Relaxed structures: InGaS2

A uniaxial stress strained InGaS2 along [010]. Positive strain is tensile. Indices refer to the conventional cell of the ordered crystal (Pmn21). The atoms and the rest of the lattice relaxed, so that the only stress is the imposed one.

InGaS2 (Pmn21), relaxed in r2SCAN:
{"group": "Pmn2_1", "cell": {"a": 3.796, "b": 10.137, "c": 4.761}, "sites": [["Ga", "2a", 0, 0.8796, 0.8744], ["In", "2a", 0, 0.6407, 0.0994], ["S", "2a", 0, 0.0863, 0.0858], ["S", "2a", 0, 0.4027, 0.9404]]}

InGaS2 (Pmn21), relaxed in r2SCAN+D4:
{"group": "Pmn2_1", "cell": {"a": 3.787, "b": 10.159, "c": 4.585}, "sites": [["Ga", "2a", 0, 0.879, 0.8698], ["In", "2a", 0, 0.6416, 0.1022], ["S", "2a", 0, 0.0888, 0.0683], ["S", "2a", 0, 0.4014, 0.9596]]}

InGaS2 (Pmn21), -0.8% uniaxial strain along [010], relaxed in r2SCAN:
{"group": "Pmn2_1", "cell": {"a": 3.793, "b": 10.055, "c": 4.823}, "sites": [["Ga", "2a", 0, 0.8797, 0.8742], ["In", "2a", 0, 0.6405, 0.0999], ["S", "2a", 0, 0.0861, 0.0897], ["S", "2a", 0, 0.4025, 0.9362]]}

InGaS2 (Pmn21), -0.8% uniaxial strain along [010], relaxed in PBEsol (doubtful: it relaxed to a cell whose proportions differ from the given one's by over 8%):
{"group": "Pmn2_1", "cell": {"a": 3.783, "b": 10.1, "c": 4.441}, "sites": [["Ga", "2a", 0, 0.8787, 0.8657], ["In", "2a", 0, 0.6414, 0.105], ["S", "2a", 0, 0.0934, 0.0483], ["S", "2a", 0, 0.3981, 0.981]]}

InGaS2 (Pmn21), -1.6% uniaxial strain along [010], relaxed in r2SCAN:
{"group": "Pmn2_1", "cell": {"a": 3.79, "b": 9.974, "c": 4.895}, "sites": [["Ga", "2a", 0, 0.8799, 0.8747], ["In", "2a", 0, 0.6401, 0.0996], ["S", "2a", 0, 0.0855, 0.0951], ["S", "2a", 0, 0.4023, 0.9306]]}

InGaS2 (Pmn21), -1.6% uniaxial strain along [010], relaxed in PBEsol (doubtful: it relaxed to a cell whose proportions differ from the given one's by over 8%):
{"group": "Pmn2_1", "cell": {"a": 3.779, "b": 10.019, "c": 4.491}, "sites": [["Ga", "2a", 0, 0.8785, 0.8638], ["In", "2a", 0, 0.6415, 0.1075], ["S", "2a", 0, 0.0934, 0.0502], ["S", "2a", 0, 0.3978, 0.9785]]}

InGaS2 (Pmn21), -2.4% uniaxial strain along [010], relaxed in r2SCAN:
{"group": "Pmn2_1", "cell": {"a": 3.787, "b": 9.893, "c": 4.986}, "sites": [["Ga", "2a", 0, 0.8803, 0.8763], ["In", "2a", 0, 0.6395, 0.0981], ["S", "2a", 0, 0.0845, 0.1031], ["S", "2a", 0, 0.4021, 0.9225]]}

InGaS2 (Pmn21), -2.4% uniaxial strain along [010], relaxed in PBEsol (doubtful: it relaxed to a cell whose proportions differ from the given one's by over 8%):
{"group": "Pmn2_1", "cell": {"a": 3.775, "b": 9.937, "c": 4.545}, "sites": [["Ga", "2a", 0, 0.8784, 0.8621], ["In", "2a", 0, 0.6416, 0.1098], ["S", "2a", 0, 0.0933, 0.0524], ["S", "2a", 0, 0.3976, 0.9756]]}

InGaS2 (Pmn21), -2.4% uniaxial strain along [010], relaxed in r2SCAN+D4:
{"group": "Pmn2_1", "cell": {"a": 3.775, "b": 9.916, "c": 4.751}, "sites": [["Ga", "2a", 0, 0.8789, 0.867], ["In", "2a", 0, 0.6415, 0.1063], ["S", "2a", 0, 0.0884, 0.077], ["S", "2a", 0, 0.4007, 0.9497]]}

InGaS2 (Pmn21), -2.4% uniaxial strain along [010], other dimensions held, relaxed in r2SCAN:
{"group": "Pmn2_1", "cell": {"a": 3.796, "b": 9.893, "c": 4.761}, "sites": [["Ga", "2a", 0, 0.879, 0.8675], ["In", "2a", 0, 0.6413, 0.1061], ["S", "2a", 0, 0.0882, 0.0797], ["S", "2a", 0, 0.4007, 0.9468]]}

InGaS2 (Pmn21), -2.4% uniaxial strain along [010], other dimensions held, relaxed in PBEsol (doubtful: it relaxed to a cell whose proportions differ from the given one's by over 8%):
{"group": "Pmn2_1", "cell": {"a": 3.787, "b": 9.937, "c": 4.396}, "sites": [["Ga", "2a", 0, 0.8785, 0.8601], ["In", "2a", 0, 0.6419, 0.1101], ["S", "2a", 0, 0.0954, 0.0401], ["S", "2a", 0, 0.3964, 0.9896]]}
